Y4CBiSb (Cmcm)

Y4CBiSb was modelled from Y4CSb2 (I4/mmm) by replacing 50% of the Sb by Bi in an ordered pattern.

How was it computed?
r2SCAN: meta-GGA DFT (our DFT code), gave the structure
HSE06: hybrid DFT (our DFT code), relaxed for itself
PBEsol: plane-wave DFT (our DFT code), relaxed for itself

Computing times, on virtual CPUs of a shared AMD EPYC server
Method | k-points | One run
r2SCAN (our DFT code) | 5×5×5 | 97 s on 1 CPU
r2SCAN (GPAW) | 5×5×5 | not given
PBEsol (our DFT code) | 5×5×5 | 57 s on 1 CPU
mBEEF (VASP) | 5×5×5 | not given
r2SCAN+SOC (our DFT code) | 5×5×5 | 76 s on 4 CPUs
HSEsol+SOC (our DFT code) | 5×5×5 | 5.1 min on 16 CPUs
HSE06 (our DFT code) | 5×5×5 | 51 s on 8 CPUs
One run is the wall time to compute the 14-atom cell from scratch, at fixed geometry with those k-points, plus any analysis of its bands, orbitals and charges, which differs between methods.

The formation energy's elemental references include diamond-cubic C. HSE06 tends to make a metal's bands too wide and its moments too large, so a GGA is often nearer to measurement. The density of states is a broadened average over interpolated bands, and can be 20% or more from the value at the Fermi level itself.

What does the calculation predict?
Property | Method and value
Formation energy (eV/atom) | r2SCAN gives −0.929, HSE06 gives −0.900, PBEsol gives −0.804
Volume per atom (Å³) | r2SCAN gives 26.22, HSE06 gives 26.01, PBEsol gives 25.33
Density of states within 0.4 eV of E_F (states/eV per atom) | r2SCAN gives 0.68, HSE06 gives 0.62, PBEsol gives 0.70

It has no band gap in r2SCAN, and the states at the Fermi level are mainly Y d. It has none in HSEsol+SOC or HSE06 either.

What is known of its stability?
At 0 K, the machine-learned potential MACE-MPA-0 finds no imaginary vibration in a supercell of 56 atoms.

Where are the atoms?
The crystal is orthorhombic (Cmcm). Its primitive cell in extended XYZ format, in Å:
14
Lattice="4.8153 4.8153 0 4.8151 -4.8151 0 -2.4076 -2.4076 -7.9163" pbc="T T T"
C 2.408 2.408 -7.906
C 4.815 0 -0.01
Y 4.815 -2.408 0
Y 4.815 2.408 0
Y 7.223 0 0
Y 2.408 0 0
Y 2.408 -2.408 -5.468
Y 2.408 2.408 -5.421
Y 0 0 -2.448
Y 4.815 0 -2.495
Bi 2.408 -2.408 -2.289
Bi 0 0 -5.627
Sb 2.408 2.408 -2.237
Sb 4.815 0 -5.679